Relaxed structures: MgZnO2

The amount of N in MgZnO2 was varied, by putting it in place of one O atom (site 2 of 6) in cells of 48 and 12 atoms. In each cell the atoms and the lattice relaxed.

N substituting for O (site 2 of 6) in MgZnO2 (P3m1), 4.17% N, spin-polarized, relaxed in PBE (VASP):
{"group": "P3m1", "cell": {"a": 6.596, "c": 15.664}, "sites": [["Mg", "1a", 0, 0, 0.0047], ["Mg", "1a", 0, 0, 0.6703], ["Mg", "1c", "2/3", "1/3", 0.1674], ["Mg", "3d", 0.0006, 0.5003, 0.0018], ["Mg", "3d", 0.167, 0.3341, 0.1684], ["Mg", "3d", 0.5002, 0.0004, 0.6686], ["N", "1a", 0, 0, 0.8713], ["O", "1a", 0, 0, 0.2031], ["O", "1a", 0, 0, 0.5418], ["O", "1c", "2/3", "1/3", 0.0395], ["O", "1c", "2/3", "1/3", 0.3716], ["O", "1c", "2/3", "1/3", 0.705], ["O", "3d", 0.0019, 0.5009, 0.8732], ["O", "3d", 0.1666, 0.3331, 0.3716], ["O", "3d", 0.1674, 0.3349, 0.041], ["O", "3d", 0.1677, 0.3354, 0.7042], ["O", "3d", 0.5001, 0.0003, 0.5408], ["O", "3d", 0.5003, 0.0005, 0.2036], ["Zn", "1a", 0, 0, 0.3318], ["Zn", "1c", "2/3", "1/3", 0.5003], ["Zn", "1c", "2/3", "1/3", 0.8333], ["Zn", "3d", 0.1636, 0.3273, 0.8331], ["Zn", "3d", 0.1664, 0.3328, 0.5007], ["Zn", "3d", 0.5001, 0.0002, 0.3321]]}
